Relaxed structures: ScPdGa

The crystal structure of ScPdGa was changed from Pnma to P-6m2 or P63/mmc. The composition was held, and the atoms and the lattice relaxed within each structure's symmetry.

ScPdGa (Pnma), relaxed in PBEsol (VASP):
{"group": "Pnma", "cell": {"a": 6.208, "b": 4.344, "c": 7.504}, "sites": [["Ga", "4c", 0.1981, 0.75, 0.5803], ["Pd", "4c", 0.233, 0.25, 0.4107], ["Sc", "4c", 0.0101, 0.75, 0.2155]]}

ScPdGa (Pnma), relaxed in r2SCAN (GPAW):
{"group": "Pnma", "cell": {"a": 6.286, "b": 4.368, "c": 7.543}, "sites": [["Ga", "4c", 0.1973, 0.75, 0.5806], ["Pd", "4c", 0.2315, 0.25, 0.411], ["Sc", "4c", 0.0101, 0.75, 0.2155]]}

ScPdGa (Pnma), relaxed in SCAN+rVV10 (VASP):
{"group": "Pnma", "cell": {"a": 6.275, "b": 4.316, "c": 7.485}, "sites": [["Ga", "4c", 0.1991, 0.75, 0.5834], ["Pd", "4c", 0.2286, 0.25, 0.4126], ["Sc", "4c", 0.0079, 0.75, 0.2155]]}

ScPdGa (P-6m2), relaxed in PBEsol (VASP):
{"group": "P-6m2", "cell": {"a": 4.353, "c": 3.09}, "sites": [["Ga", "1f", "2/3", "1/3", 0.5], ["Pd", "1d", "1/3", "2/3", 0.5], ["Sc", "1a", 0, 0, 0]]}

ScPdGa (P63/mmc), unstable to distortion according to a learned potential, relaxed in r2SCAN (GPAW):
{"group": "P6_3/mmc", "cell": {"a": 4.399, "c": 6.129}, "sites": [["Ga", "2d", "1/3", "2/3", 0.75], ["Pd", "2c", "1/3", "2/3", 0.25], ["Sc", "2a", 0, 0, 0]]}

ScPdGa (P63/mmc), unstable to distortion according to a learned potential, relaxed in SCAN+rVV10 (VASP):
{"group": "P6_3/mmc", "cell": {"a": 4.356, "c": 6.119}, "sites": [["Ga", "2d", "1/3", "2/3", 0.75], ["Pd", "2c", "1/3", "2/3", 0.25], ["Sc", "2a", 0, 0, 0]]}
